Relaxed structures: Mg2Pd3Sn3

In Mg2Pd3Sn3, one Mg atom in 8 was replaced by Li, Cd or Pb. All runs used one cell of 32 atoms, in which the atoms and the lattice relaxed.

Mg2Pd3Sn3 (P63/mcm), relaxed in HSE06:
{"group": "P6_3/mcm", "cell": {"a": 7.928, "c": 5.75}, "sites": [["Mg", "4d", "1/3", "2/3", 0], ["Pd", "6g", 0, 0.3804, 0.25], ["Sn", "6g", 0, 0.2789, 0.75]]}

Mg2Pd3Sn3 (P63/mcm), relaxed in HSEsol:
{"group": "P6_3/mcm", "cell": {"a": 7.859, "c": 5.678}, "sites": [["Mg", "4d", "1/3", "2/3", 0], ["Pd", "6g", 0, 0.38, 0.25], ["Sn", "6g", 0, 0.279, 0.75]]}

Li substituting for Mg in Mg2Pd3Sn3 (P63/mcm), 1 in 8, relaxed in r2SCAN:
{"group": "P312", "cell": {"a": 7.925, "c": 11.453}, "sites": [["Li", "1c", "1/3", "2/3", 0], ["Mg", "1d", "1/3", "2/3", 0.5], ["Mg", "1e", "2/3", "1/3", 0], ["Mg", "1f", "2/3", "1/3", 0.5], ["Mg", "2h", "1/3", "2/3", 0.2442], ["Mg", "2i", "2/3", "1/3", 0.2502], ["Pd", "6l", 0.0012, 0.38, 0.6239], ["Pd", "6l", 0.3769, 0.0051, 0.128], ["Sn", "6l", 0.0046, 0.2894, 0.8804], ["Sn", "6l", 0.2803, 0.0008, 0.3736]]}

Li substituting for Mg in Mg2Pd3Sn3 (P63/mcm), 1 in 8, relaxed in PBEsol:
{"group": "P312", "cell": {"a": 7.888, "c": 11.306}, "sites": [["Li", "1c", "1/3", "2/3", 0], ["Mg", "1d", "1/3", "2/3", 0.5], ["Mg", "1e", "2/3", "1/3", 0], ["Mg", "1f", "2/3", "1/3", 0.5], ["Mg", "2h", "1/3", "2/3", 0.2434], ["Mg", "2i", "2/3", "1/3", 0.25], ["Pd", "6l", 0.0012, 0.3843, 0.6248], ["Pd", "6l", 0.3812, 0.0044, 0.1267], ["Sn", "6l", 0.0042, 0.2834, 0.8795], ["Sn", "6l", 0.2751, 0.0007, 0.3736]]}

Li substituting for Mg in Mg2Pd3Sn3 (P63/mcm), 1 in 8, relaxed in HSE06:
{"group": "P312", "cell": {"a": 7.918, "c": 11.41}, "sites": [["Li", "1c", "1/3", "2/3", 0], ["Mg", "1d", "1/3", "2/3", 0.5], ["Mg", "1e", "2/3", "1/3", 0], ["Mg", "1f", "2/3", "1/3", 0.5], ["Mg", "2h", "1/3", "2/3", 0.2433], ["Mg", "2i", "2/3", "1/3", 0.25], ["Pd", "6l", 0.0013, 0.3837, 0.6246], ["Pd", "6l", 0.381, 0.0048, 0.1268], ["Sn", "6l", 0.0043, 0.284, 0.8799], ["Sn", "6l", 0.2761, 0.0008, 0.3735]]}

Li substituting for Mg in Mg2Pd3Sn3 (P63/mcm), 1 in 8, relaxed in HSEsol:
{"group": "P312", "cell": {"a": 7.849, "c": 11.268}, "sites": [["Li", "1c", "1/3", "2/3", 0], ["Mg", "1d", "1/3", "2/3", 0.5], ["Mg", "1e", "2/3", "1/3", 0], ["Mg", "1f", "2/3", "1/3", 0.5], ["Mg", "2h", "1/3", "2/3", 0.2431], ["Mg", "2i", "2/3", "1/3", 0.25], ["Pd", "6l", 0.0013, 0.3831, 0.6247], ["Pd", "6l", 0.3805, 0.0047, 0.1267], ["Sn", "6l", 0.0042, 0.2842, 0.8799], ["Sn", "6l", 0.2764, 0.0008, 0.3735]]}

Cd substituting for Mg in Mg2Pd3Sn3 (P63/mcm), 1 in 8, relaxed in r2SCAN:
{"group": "P312", "cell": {"a": 7.95, "c": 11.51}, "sites": [["Cd", "1c", "1/3", "2/3", 0], ["Mg", "1d", "1/3", "2/3", 0.5], ["Mg", "1e", "2/3", "1/3", 0], ["Mg", "1f", "2/3", "1/3", 0.5], ["Mg", "2h", "1/3", "2/3", 0.2492], ["Mg", "2i", "2/3", "1/3", 0.2499], ["Pd", "6l", 0.0003, 0.3771, 0.6253], ["Pd", "6l", 0.0008, 0.3789, 0.1249], ["Sn", "6l", 0.2815, 0.0027, 0.8726], ["Sn", "6l", 0.284, 0.0001, 0.3758]]}

Cd substituting for Mg in Mg2Pd3Sn3 (P63/mcm), 1 in 8, relaxed in PBEsol:
{"group": "P312", "cell": {"a": 7.908, "c": 11.367}, "sites": [["Cd", "1c", "1/3", "2/3", 0], ["Mg", "1d", "1/3", "2/3", 0.5], ["Mg", "1e", "2/3", "1/3", 0], ["Mg", "1f", "2/3", "1/3", 0.5], ["Mg", "2h", "1/3", "2/3", 0.2488], ["Mg", "2i", "2/3", "1/3", 0.25], ["Pd", "6l", 0.0004, 0.3828, 0.1249], ["Pd", "6l", 0.0005, 0.3817, 0.6252], ["Sn", "6l", 0.276, 0.0021, 0.8734], ["Sn", "6l", 0.2783, 0.0002, 0.3757]]}

Cd substituting for Mg in Mg2Pd3Sn3 (P63/mcm), 1 in 8, relaxed in HSE06:
{"group": "P312", "cell": {"a": 7.941, "c": 11.487}, "sites": [["Cd", "1c", "1/3", "2/3", 0], ["Mg", "1d", "1/3", "2/3", 0.5], ["Mg", "1e", "2/3", "1/3", 0], ["Mg", "1f", "2/3", "1/3", 0.5], ["Mg", "2h", "1/3", "2/3", 0.2495], ["Mg", "2i", "2/3", "1/3", 0.2502], ["Pd", "6l", 0.0006, 0.3811, 0.6245], ["Pd", "6l", 0.3816, 0.0004, 0.1265], ["Sn", "6l", 0.2775, 0.0017, 0.8732], ["Sn", "6l", 0.2791, 0.0003, 0.376]]}

Cd substituting for Mg in Mg2Pd3Sn3 (P63/mcm), 1 in 8, relaxed in HSEsol:
{"group": "P312", "cell": {"a": 7.871, "c": 11.338}, "sites": [["Cd", "1c", "1/3", "2/3", 0], ["Mg", "1d", "1/3", "2/3", 0.5], ["Mg", "1e", "2/3", "1/3", 0], ["Mg", "1f", "2/3", "1/3", 0.5], ["Mg", "2h", "1/3", "2/3", 0.2493], ["Mg", "2i", "2/3", "1/3", 0.2501], ["Pd", "6l", 0.0003, 0.3812, 0.1257], ["Pd", "6l", 0.0004, 0.3805, 0.6249], ["Sn", "6l", 0.2774, 0.0019, 0.8733], ["Sn", "6l", 0.2793, 0.0002, 0.3759]]}

Pb substituting for Mg in Mg2Pd3Sn3 (P63/mcm), 1 in 8, relaxed in r2SCAN:
{"group": "P312", "cell": {"a": 7.994, "c": 11.586}, "sites": [["Mg", "1d", "1/3", "2/3", 0.5], ["Mg", "1e", "2/3", "1/3", 0], ["Mg", "1f", "2/3", "1/3", 0.5], ["Mg", "2h", "1/3", "2/3", 0.2528], ["Mg", "2i", "2/3", "1/3", 0.2521], ["Pb", "1c", "1/3", "2/3", 0], ["Pd", "6l", 0.0016, 0.3792, 0.621], ["Pd", "6l", 0.3821, 0.0052, 0.1385], ["Sn", "6l", 0.2788, 0.0032, 0.8658], ["Sn", "6l", 0.2831, 0.0011, 0.3768]]}

Pb substituting for Mg in Mg2Pd3Sn3 (P63/mcm), 1 in 8, relaxed in PBEsol:
{"group": "P312", "cell": {"a": 7.959, "c": 11.399}, "sites": [["Mg", "1d", "1/3", "2/3", 0.5], ["Mg", "1e", "2/3", "1/3", 0], ["Mg", "1f", "2/3", "1/3", 0.5], ["Mg", "2h", "1/3", "2/3", 0.2526], ["Mg", "2i", "2/3", "1/3", 0.2517], ["Pb", "1c", "1/3", "2/3", 0], ["Pd", "6l", 0.0015, 0.3831, 0.6227], ["Pd", "6l", 0.3869, 0.0057, 0.1353], ["Sn", "6l", 0.2729, 0.0028, 0.8696], ["Sn", "6l", 0.2781, 0.001, 0.3767]]}

Pb substituting for Mg in Mg2Pd3Sn3 (P63/mcm), 1 in 8, relaxed in HSE06:
{"group": "P312", "cell": {"a": 7.988, "c": 11.552}, "sites": [["Mg", "1d", "1/3", "2/3", 0.5], ["Mg", "1e", "2/3", "1/3", 0], ["Mg", "1f", "2/3", "1/3", 0.5], ["Mg", "2h", "1/3", "2/3", 0.2528], ["Mg", "2i", "2/3", "1/3", 0.2522], ["Pb", "1c", "1/3", "2/3", 0], ["Pd", "6l", 0.0018, 0.3826, 0.6211], ["Pd", "6l", 0.386, 0.0061, 0.1386], ["Sn", "6l", 0.2737, 0.0023, 0.8665], ["Sn", "6l", 0.279, 0.0011, 0.377]]}

Pb substituting for Mg in Mg2Pd3Sn3 (P63/mcm), 1 in 8, relaxed in HSEsol:
{"group": "P312", "cell": {"a": 7.919, "c": 11.387}, "sites": [["Mg", "1d", "1/3", "2/3", 0.5], ["Mg", "1e", "2/3", "1/3", 0], ["Mg", "1f", "2/3", "1/3", 0.5], ["Mg", "2h", "1/3", "2/3", 0.2526], ["Mg", "2i", "2/3", "1/3", 0.2519], ["Pb", "1c", "1/3", "2/3", 0], ["Pd", "6l", 0.0017, 0.3822, 0.6218], ["Pd", "6l", 0.3858, 0.0053, 0.1369], ["Sn", "6l", 0.2734, 0.0027, 0.8676], ["Sn", "6l", 0.2791, 0.0011, 0.3769]]}
